Relaxed structures: Ta2Nb4As3P3

In Ta2Nb4As3P3, one Nb atom in 16 (site 3 of 4) was replaced by Zr or Hf. All runs used one cell of 48 atoms, in which the atoms and the lattice relaxed.

Ta2Nb4As3P3 (P1), relaxed in r2SCAN:
48
Lattice="6.7921 0.0001 0.0003 -3.3962 -6.7688 0.0003 -1.6987 -1.6911 -17.4223" pbc="T T T"
Nb -3.397 -6.768 -17.414
Nb -0.001 -6.768 -17.413
Nb -0.001 -3.383 -17.414
Nb 3.395 -3.383 -17.413
As -0.001 -5.076 -15.423
As 3.396 -5.076 -15.423
As 0 -1.691 -15.423
As 3.396 -1.691 -15.423
Nb -1.699 -6.768 -14.401
Nb 1.698 -6.768 -14.4
Nb -1.698 -3.383 -14.401
Nb 1.698 -3.383 -14.401
P -3.397 -6.768 -12.516
P -0.001 -6.768 -12.516
P -0.001 -3.384 -12.517
P 3.395 -3.383 -12.516
Ta -1.699 -5.076 -11.596
Ta 1.697 -5.076 -11.596
Ta 1.697 -1.691 -11.596
Ta 5.093 -1.691 -11.596
P -1.699 -6.768 -9.706
P 1.698 -6.768 -9.706
P -1.698 -3.384 -9.706
P 1.698 -3.383 -9.706
Nb 0 -5.076 -8.794
Nb 3.396 -5.076 -8.794
Nb 0 -1.691 -8.795
Nb 3.396 -1.691 -8.794
As -1.698 -5.076 -6.798
As 1.698 -5.076 -6.798
As 1.698 -1.692 -6.798
As 5.094 -1.692 -6.798
Nb -3.397 -6.769 -5.776
Nb 0 -6.769 -5.776
Nb 0 -3.384 -5.777
Nb 3.396 -3.384 -5.776
P 0 -5.076 -3.887
P 3.396 -5.076 -3.887
P 0 -1.692 -3.887
P 3.396 -1.692 -3.887
Ta -1.698 -6.768 -2.982
Ta 1.698 -6.768 -2.982
Ta -1.698 -3.384 -2.983
Ta 1.698 -3.384 -2.983
As -3.396 -6.769 -0.994
As 0 -6.769 -0.994
As 0 -3.385 -0.994
As 3.396 -3.385 -0.994

Ta2Nb4As3P3 (started in P1), relaxed in PBEsol (doubtful: it relaxed to a cell whose proportions differ from the given one's by over 8%):
{"group": "Cm", "cell": {"a": 34.551, "b": 3.366, "c": 3.38, "beta": 95.61}, "sites": [["As", "2a", 0.0284, 0, 0.0284], ["As", "2a", 0.195, 0.5, 0.695], ["As", "2a", 0.4425, 0.5, 0.4425], ["Nb", "2a", 0.1659, 0, 0.166], ["Nb", "2a", 0.2525, 0.5, 0.2524], ["Nb", "2a", 0.4134, 0, 0.9133], ["Nb", "2a", 0.4998, 0, 0.4998], ["P", "2a", 0.1116, 0.5, 0.1116], ["P", "2a", 0.2783, 0, 0.7783], ["P", "2a", 0.3592, 0, 0.3592], ["Ta", "2a", 0.0858, 0, 0.5858], ["Ta", "2a", 0.3329, 0.5, 0.8329]]}

Ta2Nb4As3P3 (started in P1), relaxed in HSE06:
{"group": "Cm", "cell": {"a": 34.755, "b": 3.381, "c": 3.369, "beta": 95.55}, "sites": [["As", "2a", 0.0283, 0, 0.0282], ["As", "2a", 0.195, 0.5, 0.6949], ["As", "2a", 0.4426, 0, 0.9426], ["Nb", "2a", 0.1659, 0, 0.1659], ["Nb", "2a", 0.2523, 0, 0.7525], ["Nb", "2a", 0.4135, 0.5, 0.4136], ["Nb", "2a", 0.4997, 0, 0.4996], ["P", "2a", 0.1117, 0, 0.6118], ["P", "2a", 0.2783, 0.5, 0.2784], ["P", "2a", 0.3594, 0, 0.3594], ["Ta", "2a", 0.0856, 0.5, 0.0857], ["Ta", "2a", 0.3328, 0.5, 0.8328]]}

Ta2Nb4As3P3 (started in P1), relaxed in HISS:
{"group": "Cm", "cell": {"a": 34.693, "b": 3.369, "c": 3.357, "beta": 95.54}, "sites": [["As", "2a", 0.0284, 0, 0.0282], ["As", "2a", 0.195, 0.5, 0.6948], ["As", "2a", 0.4427, 0, 0.9427], ["Nb", "2a", 0.1659, 0, 0.1658], ["Nb", "2a", 0.2521, 0, 0.7523], ["Nb", "2a", 0.4136, 0.5, 0.4137], ["Nb", "2a", 0.4997, 0, 0.4996], ["P", "2a", 0.1117, 0, 0.6117], ["P", "2a", 0.2784, 0.5, 0.2785], ["P", "2a", 0.3595, 0, 0.3594], ["Ta", "2a", 0.0854, 0.5, 0.0856], ["Ta", "2a", 0.3328, 0.5, 0.8328]]}

Zr substituting for Nb (site 3 of 4) in Ta2Nb4As3P3 (P1), 1 in 16, relaxed in r2SCAN:
48
Lattice="6.7952 -0.0002 0.0002 -3.3974 -6.7866 -0.0011 -1.6992 -1.6991 -17.4771" pbc="T T T"
Zr -0.001 -3.396 -17.467
As 3.397 -5.089 -15.476
As 3.398 -1.702 -15.475
As 0 -5.118 -15.444
As 0 -1.673 -15.443
Nb -1.699 -6.789 -14.422
Nb 1.699 -6.789 -14.422
Nb -1.71 -3.396 -14.427
Nb 1.71 -3.396 -14.427
P -3.398 -6.785 -12.54
P 0 -6.792 -12.54
P 0 -3.395 -12.549
P 3.397 -3.395 -12.542
Ta -1.697 -5.092 -11.618
Ta 1.697 -5.092 -11.617
Ta 1.697 -1.698 -11.617
Ta 5.098 -1.698 -11.617
P -1.699 -6.788 -9.729
P 1.699 -6.788 -9.729
P -1.699 -3.395 -9.729
P 1.699 -3.395 -9.729
Nb 0 -5.092 -8.817
Nb 3.398 -5.091 -8.817
Nb 0 -1.699 -8.816
Nb 3.397 -1.699 -8.817
As -1.699 -5.091 -6.821
As 1.699 -5.09 -6.821
As 1.699 -1.697 -6.82
As 5.096 -1.697 -6.821
Nb -3.398 -6.788 -5.804
Nb 0 -6.788 -5.804
Nb -0.001 -3.393 -5.803
Nb 3.398 -3.393 -5.803
P 0 -5.091 -3.915
P 3.398 -5.091 -3.915
P 0.003 -1.697 -3.91
P 3.395 -1.697 -3.91
Ta -1.699 -6.787 -3.011
Ta 1.699 -6.78 -3.014
Ta -1.699 -3.402 -3.013
Ta 1.699 -3.395 -3.011
As -3.42 -6.761 -1.028
As 0.023 -6.761 -1.028
As -0.022 -3.418 -1.027
As 3.42 -3.418 -1.027
Nb -1.699 -5.096 -0.005
Nb 1.699 -5.084 -0.004
Nb 5.096 -1.696 -0.006

Zr substituting for Nb (site 3 of 4) in Ta2Nb4As3P3 (P1), 1 in 16, relaxed in PBEsol (doubtful: it relaxed to a cell whose proportions differ from the given one's by over 8%):
48
Lattice="6.7604 0 0.0001 -3.3802 -6.7497 -0.0008 -1.6903 -1.6894 -17.249" pbc="T T T"
Zr 0 -3.377 -17.24
As 3.38 -5.061 -15.271
As 3.38 -1.692 -15.271
As 0 -5.087 -15.239
As 0 -1.666 -15.238
Nb -1.69 -6.752 -14.24
Nb 1.69 -6.752 -14.239
Nb -1.7 -3.377 -14.244
Nb 1.7 -3.377 -14.244
P 0 -6.754 -12.375
P -3.38 -6.748 -12.375
P 0 -3.376 -12.384
P 3.38 -3.376 -12.378
Ta -1.689 -5.064 -11.47
Ta 1.688 -5.064 -11.47
Ta 1.688 -1.689 -11.47
Ta 5.072 -1.688 -11.47
P -1.69 -6.751 -9.595
P 1.69 -6.751 -9.594
P -1.69 -3.376 -9.595
P 1.69 -3.376 -9.595
Nb 0 -5.064 -8.704
Nb 3.38 -5.063 -8.704
Nb 0 -1.689 -8.704
Nb 3.38 -1.69 -8.704
As -1.69 -5.063 -6.729
As 1.69 -5.062 -6.729
As 1.69 -1.688 -6.729
As 5.07 -1.688 -6.73
Nb -3.381 -6.751 -5.732
Nb 0 -6.751 -5.732
Nb -0.001 -3.374 -5.732
Nb 3.38 -3.374 -5.732
P 0 -5.063 -3.864
P 3.38 -5.063 -3.864
P 0.003 -1.688 -3.858
P 3.377 -1.688 -3.858
Ta -1.69 -6.747 -2.975
Ta 1.69 -6.743 -2.978
Ta -1.69 -3.383 -2.978
Ta 1.69 -3.379 -2.975
As -3.401 -6.725 -1.007
As 0.021 -6.725 -1.007
As -0.021 -3.399 -1.007
As 3.401 -3.399 -1.007
Nb -1.69 -5.069 -0.002
Nb 1.69 -5.055 -0.002
Nb 5.07 -1.687 -0.008

Zr substituting for Nb (site 3 of 4) in Ta2Nb4As3P3 (P1), 1 in 16, relaxed in HSE06:
48
Lattice="6.7667 -0.0001 0.0003 -3.3832 -6.7566 -0.0013 -1.6925 -1.6921 -17.3435" pbc="T T T"
Zr -0.001 -3.381 -17.334
As 3.383 -5.068 -15.357
As 3.383 -1.694 -15.357
As 0 -5.096 -15.325
As -0.001 -1.666 -15.325
Nb -1.692 -6.76 -14.318
Nb 1.691 -6.76 -14.318
Nb -1.704 -3.381 -14.324
Nb 1.703 -3.381 -14.324
P -3.384 -6.755 -12.45
P 0 -6.762 -12.45
P 0 -3.38 -12.46
P 3.383 -3.38 -12.453
Ta -1.69 -5.07 -11.531
Ta 1.689 -5.07 -11.53
Ta 1.689 -1.691 -11.53
Ta 5.076 -1.691 -11.53
P -1.692 -6.759 -9.647
P 1.691 -6.758 -9.647
P -1.692 -3.38 -9.647
P 1.691 -3.38 -9.647
Nb 0 -5.07 -8.744
Nb 3.383 -5.069 -8.745
Nb 0 -1.691 -8.744
Nb 3.383 -1.692 -8.744
As -1.692 -5.069 -6.766
As 1.691 -5.067 -6.766
As 1.691 -1.69 -6.765
As 5.075 -1.69 -6.766
Nb -3.384 -6.758 -5.764
Nb 0 -6.758 -5.764
Nb -0.001 -3.378 -5.763
Nb 3.383 -3.378 -5.763
P 0 -5.068 -3.889
P 3.383 -5.068 -3.889
P 0.003 -1.69 -3.885
P 3.38 -1.69 -3.885
Ta -1.692 -6.757 -2.987
Ta 1.692 -6.75 -2.99
Ta -1.692 -3.387 -2.99
Ta 1.692 -3.38 -2.987
As -3.407 -6.73 -1.013
As 0.023 -6.73 -1.013
As -0.023 -3.404 -1.012
As 3.407 -3.404 -1.012
Nb -1.692 -5.074 -0.005
Nb 1.692 -5.06 -0.004
Nb 5.075 -1.689 -0.005

Zr substituting for Nb (site 3 of 4) in Ta2Nb4As3P3 (P1), 1 in 16, relaxed in HISS:
48
Lattice="6.7429 -0.0002 0.0004 -3.3713 -6.732 -0.0013 -1.6868 -1.6859 -17.3176" pbc="T T T"
Zr -0.001 -3.368 -17.308
As 0 -5.078 -15.304
As 3.371 -5.05 -15.336
As -0.001 -1.659 -15.304
As 3.371 -1.687 -15.335
Nb -1.686 -6.735 -14.299
Nb 1.685 -6.735 -14.299
Nb -1.699 -3.369 -14.305
Nb 1.698 -3.369 -14.305
P -3.372 -6.73 -12.434
P -0.001 -6.738 -12.433
P -0.001 -3.368 -12.444
P 3.371 -3.368 -12.436
Ta -1.685 -5.052 -11.513
Ta 1.683 -5.052 -11.513
Ta 1.683 -1.685 -11.513
Ta 5.058 -1.685 -11.512
P -1.686 -6.734 -9.634
P 1.685 -6.734 -9.633
P -1.686 -3.368 -9.634
P 1.685 -3.368 -9.634
Nb 0 -5.051 -8.728
Nb 3.371 -5.051 -8.728
Nb 0 -1.685 -8.728
Nb 3.371 -1.686 -8.728
As -1.686 -5.05 -6.755
As 1.685 -5.049 -6.755
As 1.685 -1.683 -6.755
As 5.057 -1.684 -6.755
Nb -3.372 -6.733 -5.755
Nb 0 -6.733 -5.755
Nb -0.001 -3.366 -5.754
Nb 3.371 -3.366 -5.754
P 0 -5.05 -3.882
P 3.371 -5.05 -3.883
P 0.003 -1.684 -3.879
P 3.368 -1.684 -3.879
Ta -1.686 -6.733 -2.98
Ta 1.686 -6.726 -2.982
Ta -1.686 -3.375 -2.982
Ta 1.686 -3.367 -2.979
As -3.396 -6.705 -1.014
As 0.024 -6.705 -1.013
As -0.024 -3.392 -1.013
As 3.396 -3.392 -1.013
Nb -1.686 -5.056 -0.006
Nb 1.686 -5.042 -0.005
Nb 5.057 -1.682 -0.004

Hf substituting for Nb (site 3 of 4) in Ta2Nb4As3P3 (P1), 1 in 16, relaxed in r2SCAN:
48
Lattice="6.7924 -0.0002 0.0001 -3.396 -6.7844 -0.001 -1.6984 -1.6985 -17.4634" pbc="T T T"
Hf 0 -3.394 -17.454
As 3.396 -5.089 -15.463
As 3.396 -1.7 -15.463
As 0 -5.112 -15.444
As 0 -1.677 -15.444
Nb -1.698 -6.787 -14.417
Nb 1.698 -6.787 -14.417
Nb -1.71 -3.395 -14.421
Nb 1.71 -3.395 -14.421
P -3.396 -6.784 -12.534
P 0 -6.789 -12.534
P 0 -3.394 -12.543
P 3.396 -3.394 -12.536
Ta -1.697 -5.09 -11.612
Ta 1.696 -5.091 -11.612
Ta 1.696 -1.697 -11.612
Ta 5.096 -1.697 -11.611
P -1.698 -6.786 -9.723
P 1.698 -6.786 -9.723
P -1.698 -3.394 -9.724
P 1.698 -3.394 -9.724
Nb 0 -5.09 -8.811
Nb 3.396 -5.09 -8.811
Nb 0 -1.698 -8.81
Nb 3.396 -1.699 -8.81
As -1.698 -5.09 -6.815
As 1.698 -5.088 -6.815
As 1.698 -1.696 -6.814
As 5.094 -1.697 -6.814
Nb -3.397 -6.785 -5.796
Nb 0 -6.785 -5.796
Nb 0 -3.392 -5.796
Nb 3.396 -3.392 -5.796
P 0 -5.089 -3.906
P 3.396 -5.089 -3.906
P 0.002 -1.697 -3.904
P 3.394 -1.697 -3.904
Ta -1.698 -6.787 -3.004
Ta 1.698 -6.779 -3.004
Ta -1.698 -3.4 -3.003
Ta 1.698 -3.391 -3.003
As -3.414 -6.765 -1.02
As 0.018 -6.765 -1.02
As -0.017 -3.411 -1.019
As 3.414 -3.411 -1.019
Nb -1.698 -5.09 -0.005
Nb 1.698 -5.086 -0.005
Nb 5.094 -1.696 -0.001

Hf substituting for Nb (site 3 of 4) in Ta2Nb4As3P3 (P1), 1 in 16, relaxed in PBEsol (doubtful: it relaxed to a cell whose proportions differ from the given one's by over 8%):
48
Lattice="6.7581 0 0 -3.379 -6.7481 -0.0007 -1.6896 -1.6889 -17.2369" pbc="T T T"
Hf 0 -3.376 -17.23
As 3.379 -5.061 -15.26
As 3.379 -1.691 -15.26
As 0 -5.082 -15.239
As 0 -1.669 -15.238
Nb -1.69 -6.75 -14.235
Nb 1.689 -6.75 -14.235
Nb -1.7 -3.376 -14.239
Nb 1.7 -3.376 -14.238
P 0 -6.752 -12.371
P -3.379 -6.747 -12.371
P 0 -3.375 -12.379
P 3.379 -3.375 -12.372
Ta -1.688 -5.063 -11.465
Ta 1.688 -5.063 -11.465
Ta 1.688 -1.688 -11.465
Ta 5.07 -1.688 -11.465
P -1.69 -6.749 -9.589
P 1.69 -6.749 -9.589
P -1.69 -3.375 -9.589
P 1.69 -3.375 -9.589
Nb 0 -5.063 -8.699
Nb 3.379 -5.062 -8.699
Nb 0 -1.688 -8.699
Nb 3.379 -1.689 -8.699
As -1.69 -5.062 -6.724
As 1.689 -5.06 -6.724
As 1.689 -1.687 -6.723
As 5.068 -1.687 -6.724
Nb -3.38 -6.749 -5.726
Nb 0 -6.749 -5.726
Nb -0.001 -3.374 -5.725
Nb 3.379 -3.374 -5.726
P 0 -5.062 -3.857
P 3.379 -5.062 -3.857
P 0.002 -1.688 -3.853
P 3.377 -1.687 -3.853
Ta -1.69 -6.748 -2.968
Ta 1.69 -6.742 -2.97
Ta -1.69 -3.381 -2.969
Ta 1.69 -3.375 -2.968
As -3.396 -6.728 -1
As 0.017 -6.728 -1
As -0.017 -3.394 -1
As 3.396 -3.394 -1
Nb -1.689 -5.064 -0.003
Nb 1.689 -5.057 -0.003
Nb 5.069 -1.687 -0.003

Hf substituting for Nb (site 3 of 4) in Ta2Nb4As3P3 (P1), 1 in 16, relaxed in HSE06:
48
Lattice="6.7645 -0.0001 0.0003 -3.3821 -6.7556 -0.0012 -1.6918 -1.6917 -17.335" pbc="T T T"
Hf -0.001 -3.38 -17.326
As 0 -5.093 -15.325
As 3.382 -5.068 -15.349
As -0.001 -1.668 -15.325
As 3.382 -1.693 -15.348
Nb -1.691 -6.758 -14.315
Nb 1.691 -6.759 -14.315
Nb -1.705 -3.381 -14.32
Nb 1.704 -3.381 -14.32
P 0 -3.38 -12.457
P -3.383 -6.755 -12.447
P 0 -6.761 -12.447
P 3.382 -3.38 -12.449
Ta -1.69 -5.069 -11.527
Ta 1.689 -5.069 -11.527
Ta 1.689 -1.69 -11.527
Ta 5.075 -1.69 -11.526
P -1.691 -6.757 -9.643
P 1.691 -6.757 -9.643
P -1.692 -3.38 -9.643
P 1.691 -3.38 -9.643
Nb 0 -5.069 -8.741
Nb 3.382 -5.068 -8.741
Nb 0 -1.691 -8.74
Nb 3.382 -1.692 -8.741
As -1.691 -5.068 -6.762
As 1.691 -5.066 -6.762
As 1.691 -1.689 -6.761
As 5.073 -1.689 -6.762
Nb -3.383 -6.756 -5.76
Nb 0 -6.756 -5.76
Nb -0.001 -3.378 -5.759
Nb 3.382 -3.378 -5.759
P 0 -5.067 -3.884
P 3.382 -5.068 -3.884
P 0.003 -1.69 -3.882
P 3.379 -1.69 -3.881
Ta -1.691 -6.758 -2.983
Ta 1.691 -6.75 -2.984
Ta -1.691 -3.385 -2.984
Ta 1.691 -3.377 -2.982
As -3.403 -6.733 -1.009
As 0.021 -6.733 -1.008
As -0.021 -3.4 -1.008
As 3.403 -3.4 -1.008
Nb -1.691 -5.071 -0.005
Nb 1.691 -5.062 -0.005
Nb 5.073 -1.688 -0.001

Hf substituting for Nb (site 3 of 4) in Ta2Nb4As3P3 (P1), 1 in 16, relaxed in HISS:
48
Lattice="6.7404 -0.0002 0.0004 -3.37 -6.7307 -0.0013 -1.6861 -1.6854 -17.3085" pbc="T T T"
Hf -0.001 -3.368 -17.3
As 0 -5.074 -15.305
As 3.37 -5.05 -15.327
As -0.001 -1.661 -15.305
As 3.37 -1.686 -15.327
Nb -1.685 -6.733 -14.296
Nb 1.685 -6.734 -14.296
Nb -1.699 -3.368 -14.301
Nb 1.698 -3.368 -14.301
P -3.371 -6.73 -12.43
P 0 -6.736 -12.43
P -0.001 -3.367 -12.44
P 3.37 -3.367 -12.432
Ta -1.684 -5.051 -11.51
Ta 1.682 -5.051 -11.509
Ta 1.682 -1.684 -11.509
Ta 5.056 -1.684 -11.509
P -1.685 -6.733 -9.63
P 1.685 -6.733 -9.629
P -1.686 -3.367 -9.63
P 1.685 -3.367 -9.63
Nb 0 -5.05 -8.724
Nb 3.37 -5.05 -8.724
Nb 0 -1.685 -8.723
Nb 3.37 -1.686 -8.724
As -1.685 -5.049 -6.751
As 1.685 -5.048 -6.751
As 1.685 -1.683 -6.75
As 5.055 -1.683 -6.751
Nb -3.371 -6.731 -5.75
Nb 0 -6.731 -5.75
Nb -0.001 -3.366 -5.749
Nb 3.37 -3.366 -5.749
P 0 -5.049 -3.876
P 3.37 -5.049 -3.877
P 0.003 -1.683 -3.875
P 3.367 -1.683 -3.875
Ta -1.685 -6.734 -2.974
Ta 1.685 -6.725 -2.976
Ta -1.685 -3.373 -2.975
Ta 1.685 -3.364 -2.974
As -3.391 -6.708 -1.008
As 0.021 -6.708 -1.008
As -0.021 -3.387 -1.007
As 3.391 -3.387 -1.007
Nb -1.685 -5.052 -0.006
Nb 1.685 -5.044 -0.005
Nb 5.055 -1.682 0.001
